Relaxed structures: LuMoO4Cl

Biaxial strain was applied to LuMoO4Cl in the (001) plane. Positive strain is tensile. The atoms and the rest of the lattice relaxed, so that the only stress is the imposed one.

LuMoO4Cl (P-1), relaxed in r2SCAN (our DFT code):
{"group": "P-1", "cell": {"a": 5.883, "b": 6.464, "c": 6.849, "alpha": 73.8, "beta": 77.53, "gamma": 70.9}, "sites": [["Cl", "2i", 0.0061, 0.029, 0.7296], ["Lu", "2i", 0.2414, 0.2, 0.3694], ["Mo", "2i", 0.3794, 0.3557, 0.7668], ["O", "2i", 0.094, 0.5209, 0.6952], ["O", "2i", 0.3528, 0.2486, 0.0318], ["O", "2i", 0.4212, 0.477, 0.3008], ["O", "2i", 0.4786, 0.1325, 0.6282]]}

LuMoO4Cl (P-1), relaxed in optPBE-vdW (VASP):
{"group": "P-1", "cell": {"a": 5.922, "b": 6.523, "c": 6.922, "alpha": 73.83, "beta": 78.02, "gamma": 71.12}, "sites": [["Cl", "2i", 0.0132, 0.0262, 0.7299], ["Lu", "2i", 0.2404, 0.1982, 0.3685], ["Mo", "2i", 0.3805, 0.355, 0.7687], ["O", "2i", 0.096, 0.5228, 0.6945], ["O", "2i", 0.3524, 0.243, 0.0326], ["O", "2i", 0.4187, 0.4791, 0.2933], ["O", "2i", 0.4815, 0.1361, 0.6256]]}

LuMoO4Cl (P-1), -1% biaxial strain in the (001) plane, relaxed in r2SCAN (our DFT code):
{"group": "P-1", "cell": {"a": 5.825, "b": 6.401, "c": 6.886, "alpha": 74.09, "beta": 77.99, "gamma": 70.88}, "sites": [["Cl", "2i", 0.0119, 0.029, 0.729], ["Lu", "2i", 0.2414, 0.1998, 0.3685], ["Mo", "2i", 0.3809, 0.353, 0.771], ["O", "2i", 0.0951, 0.5216, 0.696], ["O", "2i", 0.3527, 0.2407, 0.0332], ["O", "2i", 0.419, 0.4788, 0.2915], ["O", "2i", 0.4824, 0.1361, 0.6241]]}

LuMoO4Cl (P-1), -1% biaxial strain in the (001) plane, relaxed in PBEsol (our DFT code):
{"group": "P-1", "cell": {"a": 5.809, "b": 6.378, "c": 6.871, "alpha": 73.91, "beta": 77.78, "gamma": 71.12}, "sites": [["Cl", "2i", 0.006, 0.0336, 0.7273], ["Lu", "2i", 0.2412, 0.1982, 0.3697], ["Mo", "2i", 0.3803, 0.3532, 0.7706], ["O", "2i", 0.0941, 0.5244, 0.698], ["O", "2i", 0.352, 0.2406, 0.0341], ["O", "2i", 0.4172, 0.4782, 0.2932], ["O", "2i", 0.4793, 0.1346, 0.6247]]}

LuMoO4Cl (P-1), -1% biaxial strain in the (001) plane, relaxed in optPBE-vdW (VASP):
{"group": "P-1", "cell": {"a": 5.862, "b": 6.458, "c": 6.956, "alpha": 74.1, "beta": 78.45, "gamma": 71.12}, "sites": [["Cl", "2i", 0.0182, 0.0269, 0.7295], ["Lu", "2i", 0.2405, 0.1978, 0.3674], ["Mo", "2i", 0.382, 0.3527, 0.7723], ["O", "2i", 0.0971, 0.524, 0.695], ["O", "2i", 0.3518, 0.2358, 0.0335], ["O", "2i", 0.4162, 0.4806, 0.2843], ["O", "2i", 0.4851, 0.1398, 0.6215]]}

LuMoO4Cl (P-1), +1% biaxial strain in the (001) plane, relaxed in r2SCAN (our DFT code):
{"group": "P-1", "cell": {"a": 5.942, "b": 6.53, "c": 6.808, "alpha": 73.46, "beta": 77.18, "gamma": 70.88}, "sites": [["Cl", "2i", 0.0023, 0.0281, 0.7302], ["Lu", "2i", 0.2414, 0.1999, 0.3701], ["Mo", "2i", 0.3784, 0.3581, 0.7626], ["O", "2i", 0.0937, 0.5207, 0.6938], ["O", "2i", 0.3525, 0.2549, 0.0304], ["O", "2i", 0.4229, 0.4759, 0.3079], ["O", "2i", 0.4757, 0.1302, 0.6313]]}

LuMoO4Cl (P-1), +1% biaxial strain in the (001) plane, relaxed in PBEsol (our DFT code):
{"group": "P-1", "cell": {"a": 5.926, "b": 6.507, "c": 6.777, "alpha": 73.23, "beta": 76.91, "gamma": 71.12}, "sites": [["Cl", "2i", 0.0041, 0.9684, 0.2704], ["Lu", "2i", 0.241, 0.1986, 0.3718], ["Mo", "2i", 0.3778, 0.3588, 0.7605], ["O", "2i", 0.0923, 0.5227, 0.6946], ["O", "2i", 0.3518, 0.2572, 0.0303], ["O", "2i", 0.4209, 0.4745, 0.3125], ["O", "2i", 0.4725, 0.1271, 0.6332]]}

LuMoO4Cl (P-1), +1% biaxial strain in the (001) plane, relaxed in optPBE-vdW (VASP):
{"group": "P-1", "cell": {"a": 5.98, "b": 6.588, "c": 6.885, "alpha": 73.54, "beta": 77.66, "gamma": 71.12}, "sites": [["Cl", "2i", 0.0089, 0.0257, 0.7304], ["Lu", "2i", 0.2405, 0.1982, 0.3693], ["Mo", "2i", 0.379, 0.3573, 0.7649], ["O", "2i", 0.0953, 0.5224, 0.6935], ["O", "2i", 0.3521, 0.2493, 0.0314], ["O", "2i", 0.421, 0.4779, 0.3004], ["O", "2i", 0.4784, 0.1337, 0.6288]]}

LuMoO4Cl (P-1), +2% biaxial strain in the (001) plane, relaxed in r2SCAN (our DFT code):
{"group": "P-1", "cell": {"a": 6.001, "b": 6.595, "c": 6.764, "alpha": 73.11, "beta": 76.88, "gamma": 70.88}, "sites": [["Cl", "2i", 0.0016, 0.9724, 0.2691], ["Lu", "2i", 0.2415, 0.1994, 0.3707], ["Mo", "2i", 0.3774, 0.3604, 0.7583], ["O", "2i", 0.0937, 0.521, 0.6926], ["O", "2i", 0.3521, 0.2604, 0.0288], ["O", "2i", 0.4243, 0.475, 0.3139], ["O", "2i", 0.4728, 0.1287, 0.6337]]}

LuMoO4Cl (P-1), +2% biaxial strain in the (001) plane, relaxed in PBEsol (our DFT code):
{"group": "P-1", "cell": {"a": 5.985, "b": 6.572, "c": 6.724, "alpha": 72.86, "beta": 76.46, "gamma": 71.12}, "sites": [["Cl", "2i", 0.0102, 0.9677, 0.2692], ["Lu", "2i", 0.2412, 0.1979, 0.3724], ["Mo", "2i", 0.3767, 0.3619, 0.7547], ["O", "2i", 0.0916, 0.5231, 0.6935], ["O", "2i", 0.3513, 0.2644, 0.0278], ["O", "2i", 0.4223, 0.4724, 0.3209], ["O", "2i", 0.4688, 0.1247, 0.6365]]}

LuMoO4Cl (P-1), +2% biaxial strain in the (001) plane, relaxed in optPBE-vdW (VASP):
{"group": "P-1", "cell": {"a": 6.039, "b": 6.653, "c": 6.844, "alpha": 73.22, "beta": 77.44, "gamma": 71.12}, "sites": [["Cl", "2i", 0.0062, 0.0241, 0.7311], ["Lu", "2i", 0.2403, 0.198, 0.3701], ["Mo", "2i", 0.3782, 0.3592, 0.7614], ["O", "2i", 0.0954, 0.5223, 0.6923], ["O", "2i", 0.352, 0.254, 0.0306], ["O", "2i", 0.4226, 0.4776, 0.3057], ["O", "2i", 0.4759, 0.1323, 0.6309]]}

LuMoO4Cl (P-1), +2% biaxial strain in the (001) plane, other dimensions held, relaxed in r2SCAN (our DFT code):
{"group": "P-1", "cell": {"a": 6.001, "b": 6.595, "c": 6.863, "alpha": 73.5, "beta": 77.24, "gamma": 70.88}, "sites": [["Cl", "2i", 0.0015, 0.0303, 0.7254], ["Lu", "2i", 0.2443, 0.1988, 0.3669], ["Mo", "2i", 0.375, 0.3604, 0.7613], ["O", "2i", 0.0935, 0.5231, 0.6923], ["O", "2i", 0.3474, 0.2584, 0.0276], ["O", "2i", 0.4283, 0.475, 0.3066], ["O", "2i", 0.4727, 0.1328, 0.6316]]}

LuMoO4Cl (P-1), +2% biaxial strain in the (001) plane, other dimensions held, relaxed in PBEsol (our DFT code):
{"group": "P-1", "cell": {"a": 5.985, "b": 6.572, "c": 6.84, "alpha": 73.29, "beta": 77.06, "gamma": 71.12}, "sites": [["Cl", "2i", 0.0035, 0.9665, 0.2761], ["Lu", "2i", 0.2442, 0.1976, 0.3683], ["Mo", "2i", 0.3743, 0.3609, 0.7596], ["O", "2i", 0.0924, 0.5252, 0.6924], ["O", "2i", 0.3457, 0.2599, 0.0276], ["O", "2i", 0.4267, 0.4738, 0.3095], ["O", "2i", 0.4702, 0.1304, 0.6328]]}

LuMoO4Cl (P-1), +2% biaxial strain in the (001) plane, other dimensions held, relaxed in optPBE-vdW (VASP):
{"group": "P-1", "cell": {"a": 6.04, "b": 6.653, "c": 6.936, "alpha": 73.52, "beta": 77.79, "gamma": 71.12}, "sites": [["Cl", "2i", 0.0081, 0.027, 0.726], ["Lu", "2i", 0.2431, 0.1972, 0.3663], ["Mo", "2i", 0.3757, 0.3594, 0.7635], ["O", "2i", 0.0946, 0.5242, 0.6923], ["O", "2i", 0.3479, 0.2531, 0.029], ["O", "2i", 0.4265, 0.4769, 0.3001], ["O", "2i", 0.4749, 0.1355, 0.6298]]}
